CaInAs (P3m1)

CaInAs was derived from SrInAs (P3m1; itself made from BaSi2 by substitution) by replacing Sr by Ca.

Structure relaxed by PBEsol in the program ABINIT. Also run on that structure: the hybrid HSE06@PBE (GPAW) and r2SCAN (VASP). Relaxed separately: the machine-learned potential SevenNet-0+D3(BJ).

Computing times, on virtual CPUs of a shared server
Method | k-points | One run
PBEsol (ABINIT) | 8×8×5 | 3.5 min on 2 CPUs
r2SCAN (VASP) | 8×8×5 | not given
HSE06@PBE (GPAW) | 4×4×3 | not given
SevenNet-0+D3(BJ) | n/a | under 1 s on 1 CPU
One run is the wall time to compute the 3-atom cell from scratch, at fixed geometry with those k-points, plus any analysis of its bands, orbitals and charges, which differs between methods.

data_CaInAs
_symmetry_space_group_name_H-M 'P3m1'
_symmetry_Int_Tables_number 156
_cell_length_a 4.147
_cell_length_b 4.147
_cell_length_c 5.376
_cell_angle_alpha 90
_cell_angle_beta 90
_cell_angle_gamma 120
loop_
_atom_site_label
_atom_site_fract_x
_atom_site_fract_y
_atom_site_fract_z
As1 0.6667 0.3333 0.3494
Ca1 0.3333 0.6667 0.047
In1 0 0 0.6036

Ca has 3 As at 2.89 Å; In has 3 As at 2.76 Å.

Property | Method and value
Band gap (eV) | PBEsol gives 0.17, HSE06@PBE gives 0.30, r2SCAN gives 0.37
Formation energy (eV/atom) | PBEsol gives −0.660, SevenNet-0+D3(BJ) gives −0.680
Volume per atom (Å³) | PBEsol gives 26.69, SevenNet-0+D3(BJ) gives 26.42
Bulk modulus (GPa) | SevenNet-0+D3(BJ) gives 49
Harmonic-mean electron mass (m_e) | r2SCAN gives 0.268
Harmonic-mean hole mass (m_e) | r2SCAN gives 0.19
Shear modulus (GPa) | SevenNet-0+D3(BJ) gives 18
Highest TO phonon at Γ (cm⁻¹) | SevenNet-0+D3(BJ) gives 179

At 0 K, local-orbital PBE in the program SIESTA finds no imaginary vibration at the zone centre.